Computed properties of Lu4PAsBi2 (P2/m)

This crystal was modelled from Sc4PAsBi2 (P2/m) by replacing Sc by Lu.

r2SCAN: meta-GGA DFT (our DFT code), gave the structure
PBEsol: plane-wave DFT (our DFT code), relaxed for itself
PET-OMat-S: machine-learned potential, relaxed for itself

Computing times, on virtual CPUs of a shared AMD EPYC server
Method | k-points | One run
r2SCAN (our DFT code) | 6×10×6 | 92 s on 2 CPUs
PBEsol (our DFT code) | 6×10×6 | 1.9 min on 1 CPU
r2SCAN+SOC (our DFT code) | 6×10×6 | 1.9 min on 6 CPUs
HSE06 (our DFT code) | 5×8×5 | 80 s on 8 CPUs
PET-OMat-S | n/a | under 1 s on 1 CPU
One run is the wall time to compute the 8-atom cell from scratch, at fixed geometry with those k-points, plus any analysis of its bands, orbitals and charges, which differs between methods.

The formation energy's elemental references include orthorhombic P. The density of states is a broadened average over interpolated bands, and can be 20% or more from the value at the Fermi level itself.

The crystal is monoclinic (P2/m). Its primitive cell in JSON:
{"lattice_angstrom": [[0.0, -2.258, 6.7832], [4.13, 0.0, 0.0], [0.0, 7.315, -0.0799]], "species": ["P", "Lu", "Lu", "Lu", "Lu", "As", "Bi", "Bi"], "fractional": [[0.5, 0.0, 0.5], [0.2448, 0.0, 0.7233], [0.7552, 0.0, 0.2767], [0.263, 0.5, 0.2786], [0.737, 0.5, 0.7214], [0.0, 0.5, 0.5], [0.0, 0.0, 0.0], [0.5, 0.5, 0.0]]}

At 0 K, r2SCAN finds no imaginary vibration at the zone centre.

Property | r2SCAN | PBEsol | PET-OMat-S
Formation energy (eV/atom) | −1.292 | −1.109 | −1.077
Volume per atom (Å³) | 25.52 | 24.64 | 25.87
Bulk modulus (GPa) | n/a | 75 | 70
Density of states at E_F (states/eV per atom) | 0.16 | 0.23 | n/a
Shear modulus (GPa) | n/a | 44 | 38
Debye temperature from elasticity (K) | n/a | 234 | 221

It has no band gap in r2SCAN, and the states at the Fermi level are mainly Lu d and Bi p. It has none in HSE06 either. Local-orbital rev-vdW-DF2 in the program CP2K has no result, as its relaxation didn't settle in 14 steps.